Relaxed structures: Sc3In2N5

Films of Sc3In2N5 with (100) faces were cut to different thicknesses. Each has the bulk's composition, and bare surfaces. Indices refer to the conventional cell of the ordered crystal (C2/m). On the cubic axes of the simpler crystal in which Sc and In aren't told apart, (100) is of the type {211}. The in-plane lattice was held at the bulk's, and all atoms relaxed.

The (100) surface of Sc3In2N5 (C2/m), 4.7 Å film, relaxed in PBEsol (Quantum ESPRESSO):
10
Lattice="7.8203 0 0 0 3.2159 0 0 0 16.7438" pbc="T T F"
N 3.832 0 6.636
Sc 0.063 0 6.89
In 5.021 1.608 7.148
N 1.177 1.608 7.407
Sc 2.575 0 8.372
N 6.485 0 8.372
N 3.972 1.608 9.337
In 0.128 1.608 9.596
Sc 5.086 0 9.853
N 1.318 0 10.108

The (100) surface of Sc3In2N5 (C2/m), 9.3 Å film, relaxed in PBEsol (Quantum ESPRESSO):
20
Lattice="7.8203 0 0 0 3.2159 0 0 0 21.4043" pbc="T T F"
N 3.971 0 6.624
Sc 0.12 0 6.826
In 5.085 1.608 7.306
N 1.215 1.608 7.4
Sc 2.77 0 8.232
N 6.541 0 8.26
In 0.025 1.608 9.354
N 3.812 1.608 9.367
N 1.322 0 10.323
Sc 5.149 0 10.269
Sc 2.575 1.608 11.136
N 6.402 1.608 11.081
N 3.912 0 12.038
In 7.7 0 12.051
N 1.183 1.608 13.144
Sc 4.954 1.608 13.172
N 6.509 0 14.004
In 2.64 0 14.098
Sc 7.605 1.608 14.578
N 3.754 1.608 14.78

The (100) surface of Sc3In2N5 (C2/m), 14.0 Å film, relaxed in PBEsol (Quantum ESPRESSO):
30
Lattice="7.8203 0 0 0 3.2159 0 0 0 26.0648" pbc="T T F"
N 3.972 0 6.622
Sc 0.08 0 6.855
In 5.074 1.608 7.319
N 1.188 1.608 7.398
Sc 2.745 0 8.22
N 6.524 0 8.321
In 0.017 1.608 9.401
N 3.82 1.608 9.355
Sc 5.141 0 10.238
N 1.316 0 10.287
Sc 2.552 1.608 11.116
N 6.375 1.608 11.15
N 3.913 0 12.044
In 7.733 0 12.157
N 1.239 1.608 13.032
Sc 5.15 1.608 13.032
In 2.566 0 13.908
N 6.386 0 14.021
N 3.924 1.608 14.915
Sc 7.747 1.608 14.948
N 1.163 0 15.778
Sc 5.158 0 15.827
In 2.462 1.608 16.664
N 6.479 1.608 16.71
N 3.775 0 17.744
Sc 7.554 0 17.844
N 1.291 1.608 18.667
In 5.225 1.608 18.746
Sc 2.399 0 19.21
N 6.327 0 19.443

The (100) surface of Sc3In2N5 (C2/m), 18.6 Å film, relaxed in PBEsol (Quantum ESPRESSO):
40
Lattice="7.8203 0 0 0 3.2159 0 0 0 30.7253" pbc="T T F"
N 3.976 0 6.622
Sc 0.09 0 6.855
In 5.08 1.608 7.316
N 1.196 1.608 7.403
Sc 2.754 0 8.223
N 6.53 0 8.314
In 0.024 1.608 9.401
N 3.823 1.608 9.355
Sc 5.148 0 10.235
N 1.319 0 10.302
Sc 2.563 1.608 11.124
N 6.384 1.608 11.142
N 3.919 0 12.037
In 7.74 0 12.154
Sc 5.141 1.608 13.021
N 1.246 1.608 13.064
In 2.572 0 13.947
N 6.402 0 14.013
N 3.916 1.608 14.882
Sc 7.74 1.608 14.916
N 1.137 0 15.843
Sc 5.134 0 15.809
N 6.472 1.608 16.712
In 2.481 1.608 16.778
N 3.807 0 17.661
Sc 7.733 0 17.704
In 5.133 1.608 18.571
N 1.135 1.608 18.688
Sc 2.491 0 19.601
N 6.49 0 19.584
N 3.734 1.608 20.424
Sc 7.726 1.608 20.49
In 5.03 0 21.324
N 1.23 0 21.37
N 6.344 1.608 22.411
Sc 2.3 1.608 22.502
N 3.857 0 23.322
In 7.794 0 23.409
Sc 4.963 1.608 23.87
N 1.078 1.608 24.103
